Relaxed structures: GaB5N3Sb3

Hydrostatic pressure was applied to GaB5N3Sb3. The atoms and the lattice relaxed at each pressure.

GaB5N3Sb3 (C2), at 1.5 GPa, relaxed in PBE+D3(BJ) (VASP):
{"group": "C2", "cell": {"a": 8.839, "b": 5.051, "c": 9.44, "beta": 100.53}, "sites": [["B", "2b", 0, 0.8818, 0.5], ["B", "4c", 0.1454, 0.8759, 0.9874], ["B", "4c", 0.2056, 0.5009, 0.4941], ["Ga", "2a", 0, 0.3593, 0], ["N", "2a", 0, 0.9608, 0], ["N", "4c", 0.1661, 0.7952, 0.5001], ["Sb", "2b", 0, 0.2952, 0.5], ["Sb", "4c", 0.2319, 0.5794, 0.1682]]}

GaB5N3Sb3 (C2), at 3 GPa, relaxed in PBE+D3(BJ) (VASP):
{"group": "C2", "cell": {"a": 8.821, "b": 5.038, "c": 9.122, "beta": 100.96}, "sites": [["B", "2b", 0, 0.8824, 0.5], ["B", "4c", 0.1449, 0.8731, 0.9858], ["B", "4c", 0.2053, 0.5024, 0.4903], ["Ga", "2a", 0, 0.358, 0], ["N", "2a", 0, 0.9591, 0], ["N", "4c", 0.1656, 0.7964, 0.5], ["Sb", "2b", 0, 0.2964, 0.5], ["Sb", "4c", 0.2339, 0.5801, 0.173]]}

GaB5N3Sb3 (C2), at 6 GPa, relaxed in PBE+D3(BJ) (VASP):
{"group": "C2", "cell": {"a": 8.847, "b": 5.015, "c": 8.265, "beta": 101.78}, "sites": [["B", "2b", 0, 0.8705, 0.5], ["B", "4c", 0.1394, 0.8629, 0.9766], ["B", "4c", 0.204, 0.5, 0.4612], ["Ga", "2a", 0, 0.3681, 0], ["N", "2a", 0, 0.9543, 0], ["N", "4c", 0.163, 0.7889, 0.5032], ["Sb", "2b", 0, 0.292, 0.5], ["Sb", "4c", 0.2472, 0.1058, 0.8117]]}
